Relaxed structures: Pd9InSb2

Shear strain was applied to Pd9InSb2 between [0001] and [1-100]. The strain is the decrease of the right angle between them, in hundredths of a radian. Indices refer to the conventional cell of the ordered crystal (P-3m1). On the cubic axes of the simpler crystal in which In and Sb aren't told apart, [0001] is of the type <111> and [1-100] is of the type <211>. Only the atoms relaxed in the strained cells.

Pd9InSb2 (P-3m1), relaxed in rev-vdW-DF2 (VASP):
{"group": "P-3m1", "cell": {"a": 5.683, "c": 6.943}, "sites": [["In", "1a", 0, 0, 0], ["Pd", "3e", 0, 0.5, 0], ["Pd", "6i", 0.1667, 0.3333, 0.3332], ["Sb", "2d", "1/3", "2/3", 0.6682]]}

Pd9InSb2 (P-3m1), relaxed in r2SCAN+SOC (our DFT code):
{"group": "P-3m1", "cell": {"a": 5.674, "c": 6.932}, "sites": [["In", "1a", 0, 0, 0], ["Pd", "3e", 0, 0.5, 0], ["Pd", "6i", 0.1667, 0.3334, 0.3333], ["Sb", "2d", "1/3", "2/3", 0.6695]]}

Pd9InSb2 (P-3m1), relaxed in MS-B86bl (VASP):
{"group": "P-3m1", "cell": {"a": 5.65, "c": 6.909}, "sites": [["In", "1a", 0, 0, 0], ["Pd", "3e", 0, 0.5, 0], ["Pd", "6i", 0.1669, 0.3339, 0.3339], ["Sb", "2d", "1/3", "2/3", 0.6692]]}

Pd9InSb2 (P-3m1), relaxed in LDA (SIESTA):
{"group": "P-3m1", "cell": {"a": 5.596, "c": 6.841}, "sites": [["In", "1a", 0, 0, 0], ["Pd", "3e", 0, 0.5, 0], ["Pd", "6i", 0.1664, 0.3329, 0.3326], ["Sb", "2d", "1/3", "2/3", 0.6675]]}

Pd9InSb2 (P-3m1), +2.25% shear strain between [0001] and [1-100], relaxed in r2SCAN (our DFT code):
{"group": "C2/m", "cell": {"a": 9.827, "b": 5.673, "c": 6.934, "beta": 91.29}, "sites": [["In", "2a", 0, 0, 0], ["Pd", "2b", 0, 0.5, 0], ["Pd", "4e", 0.25, 0.25, 0], ["Pd", "4i", 0.1655, 0, 0.6683], ["Pd", "8j", 0.0843, 0.2503, 0.3341], ["Sb", "4i", 0.1665, 0.5, 0.6696]]}

Pd9InSb2 (P-3m1), +2.25% shear strain between [0001] and [1-100], relaxed in PBEsol (our DFT code):
{"group": "C2/m", "cell": {"a": 9.751, "b": 5.629, "c": 6.882, "beta": 91.29}, "sites": [["In", "2a", 0, 0, 0], ["Pd", "2b", 0, 0.5, 0], ["Pd", "4e", 0.25, 0.25, 0], ["Pd", "4i", 0.1659, 0, 0.6678], ["Pd", "8j", 0.0841, 0.2504, 0.3341], ["Sb", "4i", 0.1665, 0.5, 0.6687]]}

Pd9InSb2 (P-3m1), +2.25% shear strain between [0001] and [1-100], relaxed in r2SCAN+SOC (our DFT code):
{"group": "C2/m", "cell": {"a": 9.828, "b": 5.674, "c": 6.933, "beta": 91.29}, "sites": [["In", "2a", 0, 0, 0], ["Pd", "2b", 0, 0.5, 0], ["Pd", "4e", 0.25, 0.25, 0], ["Pd", "4i", 0.1655, 0, 0.6683], ["Pd", "8j", 0.0843, 0.2503, 0.334], ["Sb", "4i", 0.1665, 0.5, 0.6696]]}

Pd9InSb2 (P-3m1), +2.25% shear strain between [0001] and [1-100], relaxed in HSE06 (our DFT code):
{"group": "C2/m", "cell": {"a": 9.81, "b": 5.663, "c": 6.92, "beta": 91.29}, "sites": [["In", "2a", 0, 0, 0], ["Pd", "2b", 0, 0.5, 0], ["Pd", "4e", 0.25, 0.25, 0], ["Pd", "4i", 0.1656, 0, 0.6679], ["Pd", "8j", 0.0846, 0.2508, 0.335], ["Sb", "4i", 0.1664, 0.5, 0.6699]]}

Pd9InSb2 (P-3m1), +2.25% shear strain between [0001] and [1-100], relaxed in LDA (SIESTA):
{"group": "C2/m", "cell": {"a": 9.693, "b": 5.596, "c": 6.841, "beta": 91.29}, "sites": [["In", "2a", 0, 0, 0], ["Pd", "2b", 0, 0.5, 0], ["Pd", "4e", 0.25, 0.25, 0], ["Pd", "4i", 0.1656, 0, 0.6684], ["Pd", "8j", 0.0838, 0.2499, 0.3331], ["Sb", "4i", 0.1665, 0.5, 0.6676]]}

Pd9InSb2 (P-3m1), +4.5% shear strain between [0001] and [1-100], relaxed in r2SCAN (our DFT code):
{"group": "C2/m", "cell": {"a": 9.829, "b": 5.673, "c": 6.935, "beta": 92.58}, "sites": [["In", "2a", 0, 0, 0], ["Pd", "2b", 0, 0.5, 0], ["Pd", "4e", 0.25, 0.25, 0], ["Pd", "4i", 0.164, 0, 0.6699], ["Pd", "8j", 0.0855, 0.2506, 0.335], ["Sb", "4i", 0.166, 0.5, 0.67]]}

Pd9InSb2 (P-3m1), +4.5% shear strain between [0001] and [1-100], relaxed in PBEsol (our DFT code):
{"group": "C2/m", "cell": {"a": 9.753, "b": 5.629, "c": 6.883, "beta": 92.58}, "sites": [["In", "2a", 0, 0, 0], ["Pd", "2b", 0, 0.5, 0], ["Pd", "4e", 0.25, 0.25, 0], ["Pd", "4i", 0.1647, 0, 0.6691], ["Pd", "8j", 0.0849, 0.2506, 0.3348], ["Sb", "4i", 0.1662, 0.5, 0.6691]]}

Pd9InSb2 (P-3m1), +4.5% shear strain between [0001] and [1-100], relaxed in r2SCAN+SOC (our DFT code):
{"group": "C2/m", "cell": {"a": 9.83, "b": 5.674, "c": 6.934, "beta": 92.58}, "sites": [["In", "2a", 0, 0, 0], ["Pd", "2b", 0, 0.5, 0], ["Pd", "4e", 0.25, 0.25, 0], ["Pd", "4i", 0.164, 0, 0.6699], ["Pd", "8j", 0.0855, 0.2506, 0.3349], ["Sb", "4i", 0.166, 0.5, 0.6701]]}

Pd9InSb2 (P-3m1), +4.5% shear strain between [0001] and [1-100], relaxed in HSE06 (our DFT code):
{"group": "C2/m", "cell": {"a": 9.812, "b": 5.663, "c": 6.922, "beta": 92.58}, "sites": [["In", "2a", 0, 0, 0], ["Pd", "2b", 0, 0.5, 0], ["Pd", "4e", 0.25, 0.25, 0], ["Pd", "4i", 0.1636, 0, 0.6701], ["Pd", "8j", 0.0863, 0.2512, 0.3361], ["Sb", "4i", 0.1655, 0.5, 0.6706]]}

Pd9InSb2 (P-3m1), +4.5% shear strain between [0001] and [1-100], relaxed in LDA (SIESTA):
{"group": "C2/m", "cell": {"a": 9.695, "b": 5.596, "c": 6.842, "beta": 92.58}, "sites": [["In", "2a", 0, 0, 0], ["Pd", "2b", 0, 0.5, 0], ["Pd", "4e", 0.25, 0.25, 0], ["Pd", "4i", 0.1649, 0, 0.6691], ["Pd", "8j", 0.0843, 0.2501, 0.3335], ["Sb", "4i", 0.1664, 0.5, 0.6677]]}

Pd9InSb2 (P-3m1), +6.75% shear strain between [0001] and [1-100], relaxed in r2SCAN (our DFT code):
{"group": "C2/m", "cell": {"a": 9.832, "b": 5.673, "c": 6.937, "beta": 93.87}, "sites": [["In", "2a", 0, 0, 0], ["Pd", "2b", 0, 0.5, 0], ["Pd", "4e", 0.25, 0.25, 0], ["Pd", "4i", 0.1618, 0, 0.6718], ["Pd", "8j", 0.0875, 0.251, 0.3359], ["Sb", "4i", 0.1648, 0.5, 0.671]]}

Pd9InSb2 (P-3m1), +6.75% shear strain between [0001] and [1-100], relaxed in PBEsol (our DFT code):
{"group": "C2/m", "cell": {"a": 9.756, "b": 5.629, "c": 6.886, "beta": 93.87}, "sites": [["In", "2a", 0, 0, 0], ["Pd", "2b", 0, 0.5, 0], ["Pd", "4e", 0.25, 0.25, 0], ["Pd", "4i", 0.1632, 0, 0.6705], ["Pd", "8j", 0.0862, 0.2509, 0.3354], ["Sb", "4i", 0.1656, 0.5, 0.6697]]}

Pd9InSb2 (P-3m1), +6.75% shear strain between [0001] and [1-100], relaxed in rev-vdW-DF2 (VASP):
{"group": "C2/m", "cell": {"a": 9.849, "b": 5.683, "c": 6.947, "beta": 93.87}, "sites": [["In", "2a", 0, 0, 0], ["Pd", "2b", 0, 0.5, 0], ["Pd", "4e", 0.25, 0.25, 0], ["Pd", "4i", 0.1628, 0, 0.6709], ["Pd", "8j", 0.0864, 0.2508, 0.3352], ["Sb", "4i", 0.1655, 0.5, 0.6694]]}

Pd9InSb2 (P-3m1), +6.75% shear strain between [0001] and [1-100], relaxed in r2SCAN+SOC (our DFT code):
{"group": "C2/m", "cell": {"a": 9.833, "b": 5.674, "c": 6.936, "beta": 93.87}, "sites": [["In", "2a", 0, 0, 0], ["Pd", "2b", 0, 0.5, 0], ["Pd", "4e", 0.25, 0.25, 0], ["Pd", "4i", 0.1616, 0, 0.6718], ["Pd", "8j", 0.0875, 0.251, 0.3358], ["Sb", "4i", 0.1647, 0.5, 0.6711]]}

Pd9InSb2 (P-3m1), +6.75% shear strain between [0001] and [1-100], relaxed in MS-B86bl (VASP):
{"group": "C2/m", "cell": {"a": 9.792, "b": 5.65, "c": 6.912, "beta": 93.87}, "sites": [["In", "2a", 0, 0, 0], ["Pd", "2b", 0, 0.5, 0], ["Pd", "4e", 0.25, 0.25, 0], ["Pd", "4i", 0.1625, 0, 0.671], ["Pd", "8j", 0.0871, 0.2513, 0.3364], ["Sb", "4i", 0.165, 0.5, 0.6706]]}

Pd9InSb2 (P-3m1), +6.75% shear strain between [0001] and [1-100], relaxed in HSE06 (our DFT code):
{"group": "C2/m", "cell": {"a": 9.815, "b": 5.663, "c": 6.924, "beta": 93.87}, "sites": [["In", "2a", 0, 0, 0], ["Pd", "2b", 0, 0.5, 0], ["Pd", "4e", 0.25, 0.25, 0], ["Pd", "4i", 0.1607, 0, 0.6725], ["Pd", "8j", 0.0889, 0.2516, 0.3375], ["Sb", "4i", 0.1637, 0.5, 0.6721]]}

Pd9InSb2 (P-3m1), +6.75% shear strain between [0001] and [1-100], relaxed in LDA (SIESTA):
{"group": "C2/m", "cell": {"a": 9.698, "b": 5.596, "c": 6.845, "beta": 93.87}, "sites": [["In", "2a", 0, 0, 0], ["Pd", "2b", 0, 0.5, 0], ["Pd", "4e", 0.25, 0.25, 0], ["Pd", "4i", 0.1639, 0, 0.6698], ["Pd", "8j", 0.0851, 0.2503, 0.3339], ["Sb", "4i", 0.166, 0.5, 0.6681]]}
